Computed properties of Na2LiMoF6 (Fm-3m)

Na2LiMoF6 was modelled from K2LiMoF6 (Fm-3m) by replacing K by Na.

How was it computed?
Our DFT code relaxed the cell in HSE06, with our DFT code's soft PAW datasets, plane waves to 420 eV, Gaussian smearing of 0.02 eV. That geometry also served for r2SCAN+SOC (VASP). A copy was also relaxed with r2SCAN (our DFT code).

Computing times, on virtual CPUs of a shared AMD EPYC server
Method | k-points | One run
HSE06 (our DFT code) | 5×5×5 | 34 s on 4 CPUs
r2SCAN (our DFT code) | 5×5×5 | 28 s on 1 CPU
r2SCAN+SOC (VASP) | 5×5×5 | not given
r2SCAN+D3(BJ) (our DFT code) | 5×5×5 | 16 s on 1 CPU
MS0 (VASP) | 5×5×5 | not given
HISS (our DFT code) | 3×3×3 | 44 s on 1 CPU
PBEsol+DMFT (w2dynamics) | 10×10×10 | not given
One run is the wall time to compute the 10-atom cell from scratch, at fixed geometry with those k-points, plus any analysis of its bands, orbitals and charges, which differs between methods. Semilocal runs correct the energies, forces and stresses of HISS (our DFT code) for a coarse k-mesh, and a single run's time leaves them out. DMFT's k-points and times are for primitive cells, which can have fewer atoms, and one run covers its bands and all the iterations of its loop.

A machine-learned potential finds that this structure, once disturbed, distorts and gains at least 74 meV per atom. Bulk Na2LiMoF6 was computed with parallel spins. At its relaxed geometry under PBEsol, the lower of two antiparallel starts ends within 15 meV per magnetic atom, so the true order is left open.

Where are the atoms?
The crystal is cubic (Fm-3m). Its primitive cell in fractional coordinates:
a, b, c = 5.661, 5.661, 5.661 Å; α, β, γ = 60°, 60°, 60°
Li 0 0 0
F 0.7533 0.2467 0.2467
F 0.2467 0.7533 0.7533
F 0.2467 0.7533 0.2467
F 0.7533 0.2467 0.7533
F 0.2467 0.2467 0.7533
F 0.7533 0.7533 0.2467
Na 0.25 0.25 0.25
Na 0.75 0.75 0.75
Mo 0.5 0.5 0.5

What does the calculation predict?
Band gap (eV): HSE06 gives 3.41, r2SCAN gives 2.31, r2SCAN+SOC gives 2.19
Formation energy (eV/atom): HSE06 gives −2.728, r2SCAN gives −2.816
Spin moment per atom (μB): HSE06 gives 0.30, r2SCAN gives 0.30, r2SCAN+SOC gives 0.30
Volume per atom (Å³): HSE06 gives 12.83, r2SCAN gives 12.59

All-electron LDA (VWN) in the program FLEUR disagrees on the band gap, giving 0.85 eV. LDA in the program VASP disagrees on the band gap, giving 0.90 eV. Dynamical mean-field theory (PBEsol+DMFT in w2dynamics; U = 3.7 eV and J = 0.53 eV on Mo d; a static U of 12 eV on F p) describes the paramagnet at 600 K. Such results depend on U and J. The paramagnet is an insulator, but the Monte Carlo doesn't settle the size of its gap. It has unscreened d moments of up to 2.8 μB.

What is known of its stability?
At 0 K, HSE06 finds it unstable, with imaginary vibration at the zone centre (down to 132i cm⁻¹).